Relaxed structures: TiTaC2

In TiTaC2, one Ti atom in 7 was replaced by Mn or W. All runs used one cell of 28 atoms, in which the atoms and the lattice relaxed.

W substituting for Ti in TiTaC2 (R-3m), 1 in 7, relaxed in PBEsol (VASP):
{"group": "R-3", "cell": {"a": 8.194, "c": 15.125}, "sites": [["C", "6c", 0, 0, 0.2486], ["C", "18f", 0.0469, 0.238, 0.4183], ["C", "18f", 0.0472, 0.2381, 0.9149], ["Ta", "3a", 0, 0, 0], ["Ta", "18f", 0.0464, 0.239, 0.6675], ["Ti", "18f", 0.0471, 0.2372, 0.1666], ["W", "3b", 0, 0, 0.5]]}
